Relaxed structures: Nb3Au2

In Nb3Au2, one Nb atom in 15 (next to 2 Au and 12 Nb) was replaced by Ti, V or Mo. All runs used one cell of 25 atoms, in which the atoms and the lattice relaxed.

Ti substituting for Nb (next to 2 Au and 12 Nb) in Nb3Au2 (I4/mmm), 1 in 15, relaxed in r2SCAN:
{"group": "I4/m", "cell": {"a": 7.597, "c": 15.289}, "sites": [["Au", "4e", 0, 0, 0.1955], ["Au", "16i", 0.0995, 0.2983, 0.3002], ["Nb", "4e", 0, 0, 0.4002], ["Nb", "8h", 0.1034, 0.301, 0.5], ["Nb", "16i", 0.1007, 0.3032, 0.1002], ["Ti", "2a", 0, 0, 0]]}

Ti substituting for Nb (next to 2 Au and 12 Nb) in Nb3Au2 (I4/mmm), 1 in 15, relaxed in PBEsol:
{"group": "I4/m", "cell": {"a": 7.534, "c": 15.156}, "sites": [["Au", "4e", 0, 0, 0.1964], ["Au", "16i", 0.0996, 0.2987, 0.3], ["Nb", "4e", 0, 0, 0.4003], ["Nb", "8h", 0.1027, 0.3009, 0.5], ["Nb", "16i", 0.1006, 0.3027, 0.1], ["Ti", "2a", 0, 0, 0]]}

Ti substituting for Nb (next to 2 Au and 12 Nb) in Nb3Au2 (I4/mmm), 1 in 15, relaxed in HSE06:
{"group": "I4/m", "cell": {"a": 7.558, "c": 15.307}, "sites": [["Au", "4e", 0, 0, 0.1953], ["Au", "16i", 0.0994, 0.2981, 0.3001], ["Nb", "4e", 0, 0, 0.4009], ["Nb", "8h", 0.1036, 0.3012, 0.5], ["Nb", "16i", 0.101, 0.3038, 0.0996], ["Ti", "2a", 0, 0, 0]]}

V substituting for Nb (next to 2 Au and 12 Nb) in Nb3Au2 (I4/mmm), 1 in 15, relaxed in r2SCAN:
{"group": "I4/m", "cell": {"a": 7.564, "c": 15.308}, "sites": [["Au", "4e", 0, 0, 0.1983], ["Au", "16i", 0.0989, 0.3002, 0.3011], ["Nb", "4e", 0, 0, 0.4001], ["Nb", "8h", 0.1015, 0.3009, 0.5], ["Nb", "16i", 0.0988, 0.2968, 0.0989], ["V", "2a", 0, 0, 0]]}

V substituting for Nb (next to 2 Au and 12 Nb) in Nb3Au2 (I4/mmm), 1 in 15, relaxed in PBEsol:
{"group": "I4/m", "cell": {"a": 7.505, "c": 15.171}, "sites": [["Au", "4e", 0, 0, 0.1986], ["Au", "16i", 0.0989, 0.3002, 0.3007], ["Nb", "4e", 0, 0, 0.4001], ["Nb", "8h", 0.1014, 0.3009, 0.5], ["Nb", "16i", 0.0989, 0.297, 0.099], ["V", "2a", 0, 0, 0]]}

V substituting for Nb (next to 2 Au and 12 Nb) in Nb3Au2 (I4/mmm), 1 in 15, relaxed in HSE06:
{"group": "I4/m", "cell": {"a": 7.524, "c": 15.331}, "sites": [["Au", "4e", 0, 0, 0.1985], ["Au", "16i", 0.099, 0.3004, 0.3013], ["Nb", "4e", 0, 0, 0.4006], ["Nb", "8h", 0.101, 0.3008, 0.5], ["Nb", "16i", 0.0987, 0.2963, 0.0982], ["V", "2a", 0, 0, 0]]}

Mo substituting for Nb (next to 2 Au and 12 Nb) in Nb3Au2 (I4/mmm), 1 in 15, relaxed in r2SCAN:
{"group": "I4/m", "cell": {"a": 7.58, "c": 15.297}, "sites": [["Au", "4e", 0, 0, 0.1996], ["Au", "16i", 0.0993, 0.3005, 0.301], ["Mo", "2a", 0, 0, 0], ["Nb", "4e", 0, 0, 0.3998], ["Nb", "8h", 0.0999, 0.3003, 0.5], ["Nb", "16i", 0.0988, 0.2971, 0.0994]]}

Mo substituting for Nb (next to 2 Au and 12 Nb) in Nb3Au2 (I4/mmm), 1 in 15, relaxed in PBEsol:
{"group": "I4/m", "cell": {"a": 7.52, "c": 15.164}, "sites": [["Au", "4e", 0, 0, 0.1998], ["Au", "16i", 0.0993, 0.3003, 0.3006], ["Mo", "2a", 0, 0, 0], ["Nb", "4e", 0, 0, 0.3998], ["Nb", "8h", 0.0999, 0.3002, 0.5], ["Nb", "16i", 0.0989, 0.2971, 0.0994]]}

Mo substituting for Nb (next to 2 Au and 12 Nb) in Nb3Au2 (I4/mmm), 1 in 15, relaxed in HSE06:
{"group": "I4/m", "cell": {"a": 7.543, "c": 15.303}, "sites": [["Au", "4e", 0, 0, 0.1995], ["Au", "16i", 0.0993, 0.3006, 0.301], ["Mo", "2a", 0, 0, 0], ["Nb", "4e", 0, 0, 0.4006], ["Nb", "8h", 0.0998, 0.3003, 0.5], ["Nb", "16i", 0.0989, 0.2969, 0.0986]]}
